Relaxed structures: Au

In pure Au, every Au atom was replaced by Al, Pd or Ag. Each began in the structure of Au, and the atoms and the lattice relaxed within its symmetry.

Pd (Fm-3m), relaxed in PBE (CP2K):
{"group": "Fm-3m", "cell": {"a": 3.957}, "sites": [["Pd", "4a", 0, 0, 0]]}
